Relaxed structures: Ni5SbTe2

In Ni5SbTe2, every Ni atom was replaced by Mn, Co or Cu. Each began in the structure of Ni5SbTe2, and the atoms and the lattice relaxed within its symmetry.

Ni5SbTe2 (I4/mmm), relaxed in rVV10 (our DFT code):
{"group": "I4/mmm", "cell": {"a": 3.852, "c": 19.2}, "sites": [["Ni", "2a", 0, 0, 0], ["Ni", "8g", 0, 0.5, 0.093], ["Sb", "2b", 0, 0, 0.5], ["Te", "4e", 0, 0, 0.1787]]}

Ni5SbTe2 (I4/mmm), relaxed in LDA (CP2K):
{"group": "I4/mmm", "cell": {"a": 3.711, "c": 18.815}, "sites": [["Ni", "2a", 0, 0, 0], ["Ni", "8g", 0, 0.5, 0.0931], ["Sb", "2b", 0, 0, 0.5], ["Te", "4e", 0, 0, 0.1814]]}

Mn5SbTe2 (I4/mmm), spin-polarized, relaxed in r2SCAN+rVV10 (our DFT code) (doubtful):
{"group": "I4/mmm", "cell": {"a": 4.158, "c": 20.175}, "sites": [["Mn", "2a", 0, 0, 0], ["Mn", "8g", 0, 0.5, 0.0975], ["Sb", "2b", 0, 0, 0.5], ["Te", "4e", 0, 0, 0.1842]]}

Co5SbTe2 (I4/mmm), relaxed in r2SCAN+rVV10 (our DFT code):
{"group": "I4/mmm", "cell": {"a": 3.693, "c": 19.637}, "sites": [["Co", "2a", 0, 0, 0], ["Co", "8g", 0, 0.5, 0.0884], ["Sb", "2b", 0, 0, 0.5], ["Te", "4e", 0, 0, 0.1726]]}

Cu5SbTe2 (I4/mmm), relaxed in r2SCAN+rVV10 (our DFT code):
{"group": "I4/mmm", "cell": {"a": 3.903, "c": 19.542}, "sites": [["Cu", "2a", 0, 0, 0], ["Cu", "8g", 0, 0.5, 0.0953], ["Sb", "2b", 0, 0, 0.5], ["Te", "4e", 0, 0, 0.1814]]}

Cu5SbTe2 (I4/mmm), relaxed in LDA (CP2K):
{"group": "I4/mmm", "cell": {"a": 3.868, "c": 19.278}, "sites": [["Cu", "2a", 0, 0, 0], ["Cu", "8g", 0, 0.5, 0.0958], ["Sb", "2b", 0, 0, 0.5], ["Te", "4e", 0, 0, 0.1841]]}

Cu5SbTe2 (I4/mmm), held on the lattice of Ni5SbTe2, relaxed in rVV10 (our DFT code):
{"group": "I4/mmm", "cell": {"a": 3.852, "c": 19.2}, "sites": [["Cu", "2a", 0, 0, 0], ["Cu", "8g", 0, 0.5, 0.1004], ["Sb", "2b", 0, 0, 0.5], ["Te", "4e", 0, 0, 0.1913]]}

Cu5SbTe2 (I4/mmm), held on the lattice of Ni5SbTe2, relaxed in r2SCAN+rVV10 (our DFT code):
{"group": "I4/mmm", "cell": {"a": 3.773, "c": 18.991}, "sites": [["Cu", "2a", 0, 0, 0], ["Cu", "8g", 0, 0.5, 0.0991], ["Sb", "2b", 0, 0, 0.5], ["Te", "4e", 0, 0, 0.1896]]}
